Zr3Rh (Pm-3n)

This crystal was modelled from Nb3Rh (Pm-3n) by replacing Nb by Zr.

VASP relaxed the cell in PBEsol, with PBE PAW potentials (Zr_sv, Rh_pv), a 450 eV cutoff, Gaussian smearing of 0.1 eV. That geometry also served for the hybrid HSE06 (VASP). A copy was also relaxed with the machine-learned potential PET-OMat-S and r2SCAN (VASP).

Computing times, on virtual CPUs of a shared Intel Xeon server
Method | k-points | One run
PBEsol (VASP) | 7×7×7 | 52 s on 1 CPU
r2SCAN (VASP) | 7×7×7 | 2.4 min on 1 CPU
MS-B86bl (VASP) | 7×7×7 | 2.8 min on 1 CPU
HSE06 (VASP) | 6×6×6 | 6.7 min on 16 CPUs
HSEsol (VASP) | 6×6×6 | 7.2 min on 16 CPUs
PET-OMat-S | n/a | under 1 s on 1 CPU
One run is the wall time to compute the 8-atom cell from scratch, at fixed geometry with those k-points, plus any analysis of its bands, orbitals and charges, which differs between methods. HSE06 (VASP) takes its exact exchange from every second k-point along each axis. HSEsol (VASP) takes its exact exchange from every second k-point along each axis.

A machine-learned potential finds that this structure, once disturbed, distorts and gains at least 11 meV per atom. HSE06 tends to make a metal's bands too wide and its moments too large, so a GGA is often nearer to measurement. The density of states is a broadened average over interpolated bands, and can be 20% or more from the value at the Fermi level itself.

The crystal is cubic (Pm-3n). Its primitive cell in POSCAR format:
Zr3Rh
1.0
5.3614 0 0
0 5.3614 0
0 0 5.3614
Zr Rh
6 2
Direct
0.25 0 0.5
0.75 0 0.5
0.5 0.75 0
0.5 0.25 0
0 0.5 0.75
0 0.5 0.25
0 0 0
0.5 0.5 0.5

Property | PBEsol | HSE06 | PET-OMat-S | r2SCAN
Formation energy (eV/atom) | −0.342 | n/a | −0.324 | −0.338
Volume per atom (Å³) | 19.26 | n/a | 19.95 | 19.92
Density of states at E_F (states/eV per atom) | 1.25 | 0.83 | n/a | 1.26
Highest phonon at Γ (cm⁻¹) | 252 | n/a | 233 | 244

It has no band gap in PBEsol, and the states at the Fermi level are mainly Zr d. It has none in HSE06 or HSEsol either.

At 0 K, PBEsol finds almost no stiffness against one strain.